Relaxed structures: Pb8S4Se3Te

One point defect at a time was put into Pb8S4Se3Te: Se vacancy (site 2 of 2); Pb vacancy (site 2 of 4). The perfect cell has 32 atoms. Its lattice was held, and the atoms relaxed.

Pb8S4Se3Te (P-1), relaxed in r2SCAN:
{"group": "P-1", "cell": {"a": 4.329, "b": 7.485, "c": 15.013, "alpha": 99.62, "beta": 90.0, "gamma": 106.81}, "sites": [["Pb", "2i", 0.1297, 0.259, 0.6865], ["Pb", "2i", 0.1305, 0.2614, 0.195], ["Pb", "2i", 0.3628, 0.7262, 0.068], ["Pb", "2i", 0.3704, 0.7408, 0.5599], ["S", "2i", 0.2511, 0.5021, 0.3799], ["S", "2i", 0.2542, 0.5082, 0.8697], ["Se", "1b", 0, 0, 0.5], ["Se", "2i", 0.4957, 0.9916, 0.2501], ["Te", "1a", 0, 0, 0]]}

Pb8S4Se3Te (P-1), relaxed in r2SCAN+rVV10:
{"group": "P-1", "cell": {"a": 4.304, "b": 7.438, "c": 14.923, "alpha": 99.62, "beta": 90.0, "gamma": 106.82}, "sites": [["Pb", "2i", 0.1301, 0.2606, 0.1953], ["Pb", "2i", 0.1303, 0.2601, 0.6865], ["Pb", "2i", 0.3622, 0.725, 0.0674], ["Pb", "2i", 0.3707, 0.7415, 0.5605], ["S", "2i", 0.2511, 0.5022, 0.3799], ["S", "2i", 0.2547, 0.5092, 0.8701], ["Se", "1b", 0, 0, 0.5], ["Se", "2i", 0.4956, 0.9915, 0.2501], ["Te", "1a", 0, 0, 0]]}

A neutral Se vacancy (site 2 of 2) in Pb8S4Se3Te (P-1), 32-atom cell, relaxed in r2SCAN:
{"group": "P-1", "cell": {"a": 7.485, "b": 8.658, "c": 15.616, "alpha": 97.97, "beta": 103.8, "gamma": 106.81}, "sites": [["Pb", "2i", 0.0618, 0.7155, 0.8028], ["Pb", "2i", 0.0639, 0.2177, 0.8042], ["Pb", "2i", 0.1905, 0.6664, 0.444], ["Pb", "2i", 0.1927, 0.1515, 0.4432], ["Pb", "2i", 0.3432, 0.6039, 0.0709], ["Pb", "2i", 0.3441, 0.1026, 0.0689], ["Pb", "2i", 0.4213, 0.0246, 0.6803], ["Pb", "2i", 0.4217, 0.5282, 0.6853], ["S", "2i", 0.1079, 0.6811, 0.6161], ["S", "2i", 0.1174, 0.1832, 0.6184], ["S", "2i", 0.3584, 0.5575, 0.8679], ["S", "2i", 0.3587, 0.0547, 0.8636], ["Se", "1h", 0.5, 0.5, 0.5], ["Se", "2i", 0.2656, 0.6309, 0.2523], ["Se", "2i", 0.2659, 0.1278, 0.2518], ["Te", "2i", 0.0003, 0.2498, 0.0001]]}

A neutral Se vacancy (site 2 of 2) in Pb8S4Se3Te (P-1), 32-atom cell, relaxed in PBEsol:
{"group": "P-1", "cell": {"a": 7.397, "b": 8.548, "c": 15.417, "alpha": 97.96, "beta": 103.85, "gamma": 106.79}, "sites": [["Pb", "2i", 0.0589, 0.7147, 0.8023], ["Pb", "2i", 0.0616, 0.2172, 0.8039], ["Pb", "2i", 0.1915, 0.6668, 0.4425], ["Pb", "2i", 0.1927, 0.1512, 0.442], ["Pb", "2i", 0.3445, 0.6035, 0.0691], ["Pb", "2i", 0.3448, 0.1024, 0.0666], ["Pb", "2i", 0.418, 0.0237, 0.681], ["Pb", "2i", 0.4184, 0.5278, 0.6853], ["S", "2i", 0.1051, 0.6801, 0.6158], ["S", "2i", 0.1183, 0.1839, 0.6192], ["S", "2i", 0.3577, 0.5578, 0.8695], ["S", "2i", 0.3578, 0.0549, 0.8653], ["Se", "1h", 0.5, 0.5, 0.5], ["Se", "2i", 0.2657, 0.1277, 0.2521], ["Se", "2i", 0.2663, 0.6308, 0.2528], ["Te", "2i", 0.0001, 0.2499, 0.0001]]}

A neutral Se vacancy (site 2 of 2) in Pb8S4Se3Te (P-1), 32-atom cell, relaxed in r2SCAN+rVV10:
{"group": "P-1", "cell": {"a": 7.438, "b": 8.608, "c": 15.522, "alpha": 97.97, "beta": 103.79, "gamma": 106.82}, "sites": [["Pb", "2i", 0.0596, 0.715, 0.8021], ["Pb", "2i", 0.0623, 0.2171, 0.8041], ["Pb", "2i", 0.1926, 0.6682, 0.4436], ["Pb", "2i", 0.1953, 0.1505, 0.4428], ["Pb", "2i", 0.3442, 0.6039, 0.0701], ["Pb", "2i", 0.3447, 0.1025, 0.0675], ["Pb", "2i", 0.4191, 0.5278, 0.6852], ["Pb", "2i", 0.4193, 0.0236, 0.6795], ["S", "2i", 0.106, 0.6806, 0.6159], ["S", "2i", 0.1173, 0.1831, 0.6185], ["S", "2i", 0.3575, 0.5575, 0.8685], ["S", "2i", 0.3579, 0.0546, 0.864], ["Se", "1h", 0.5, 0.5, 0.5], ["Se", "2i", 0.2665, 0.631, 0.2525], ["Se", "2i", 0.2665, 0.128, 0.2519], ["Te", "2i", 0.0002, 0.2499, 0.0001]]}

A neutral Pb vacancy (site 2 of 4) in Pb8S4Se3Te (P-1), 32-atom cell, relaxed in r2SCAN:
31
Lattice="-7.1648 2.1645 0.0035 -0.0001 8.6576 0.0001 -4.5516 -2.1645 -14.7805" pbc="T T T"
Te -11.706 4.38 -14.754
Pb -6.55 -0.042 -13.961
Pb -6.718 4.348 -13.852
S -8.558 2.227 -12.85
S -8.513 6.439 -12.658
Pb -10.301 4.353 -11.926
Pb -10.286 8.621 -11.928
Se -5.284 -0.021 -11.083
Se -5.263 4.358 -11.061
Pb -7.178 2.144 -10.168
Pb -7.201 6.512 -10.175
S -9.179 8.7 -9.267
S -9.157 4.303 -9.145
Pb -3.824 -0.018 -8.305
Pb -3.855 4.339 -8.265
Se -5.866 2.198 -7.399
Se -5.838 6.474 -7.295
Pb -7.877 4.327 -6.486
Pb -7.849 8.662 -6.42
S -2.613 0.001 -5.613
S -2.609 4.353 -5.568
Pb -4.526 2.136 -4.554
Pb -4.56 6.516 -4.579
Se -6.542 8.728 -3.802
Se -6.456 4.283 -3.696
Pb -1.439 -0.065 -2.85
Pb -1.398 4.36 -2.836
S -3.152 2.307 -1.975
S -3.142 6.37 -1.904
Pb -5.029 4.312 -1.009
Te -7.144 10.751 -0.057

A neutral Pb vacancy (site 2 of 4) in Pb8S4Se3Te (P-1), 32-atom cell, relaxed in PBEsol:
31
Lattice="-7.0813 2.1369 0.0016 0.0001 8.5483 -0.0003 -4.5023 -2.1365 -14.5889" pbc="T T T"
Te -11.564 4.342 -14.578
Pb -6.489 -0.053 -13.778
Pb -6.668 4.304 -13.671
S -8.447 2.165 -12.707
S -8.403 6.38 -12.536
Pb -10.199 4.306 -11.771
Pb -10.181 8.522 -11.786
Se -5.193 -0.014 -10.945
Se -5.194 4.286 -10.934
Pb -7.112 2.121 -10.036
Pb -7.135 6.432 -10.031
S -9.049 8.569 -9.129
S -9.035 4.255 -9.049
Pb -3.799 -0.016 -8.199
Pb -3.807 4.29 -8.171
Se -5.795 2.155 -7.302
Se -5.774 6.4 -7.222
Pb -7.793 4.28 -6.386
Pb -7.767 8.555 -6.343
S -2.587 0.009 -5.529
S -2.589 4.28 -5.5
Pb -4.465 2.111 -4.497
Pb -4.502 6.444 -4.5
Se -6.461 8.605 -3.726
Se -6.403 4.236 -3.649
Pb -1.432 -0.038 -2.808
Pb -1.371 4.312 -2.803
S -3.11 2.26 -1.937
S -3.126 6.306 -1.881
Pb -4.982 4.263 -0.963
Te -7.03 10.575 -0.061

A neutral Pb vacancy (site 2 of 4) in Pb8S4Se3Te (P-1), 32-atom cell, relaxed in r2SCAN+rVV10:
31
Lattice="-7.1197 2.1519 0.0036 0 8.6078 0 -4.5227 -2.1519 -14.6919" pbc="T T T"
Te -11.614 4.372 -14.681
Pb -6.511 -0.05 -13.881
Pb -6.692 4.333 -13.769
S -8.49 2.193 -12.79
S -8.45 6.415 -12.62
Pb -10.251 4.336 -11.856
Pb -10.229 8.578 -11.866
Se -5.226 -0.017 -11.021
Se -5.217 4.322 -11.002
Pb -7.14 2.135 -10.105
Pb -7.167 6.477 -10.108
S -9.099 8.634 -9.204
S -9.082 4.283 -9.108
Pb -3.812 -0.016 -8.255
Pb -3.829 4.318 -8.22
Se -5.821 2.172 -7.354
Se -5.799 6.443 -7.267
Pb -7.834 4.308 -6.435
Pb -7.805 8.612 -6.381
S -2.596 0.006 -5.573
S -2.592 4.313 -5.536
Pb -4.5 2.122 -4.523
Pb -4.538 6.49 -4.533
Se -6.495 8.665 -3.755
Se -6.43 4.265 -3.675
Pb -1.446 -0.047 -2.823
Pb -1.389 4.339 -2.818
S -3.137 2.268 -1.947
S -3.144 6.354 -1.886
Pb -5.011 4.292 -0.978
Te -7.068 10.659 -0.063
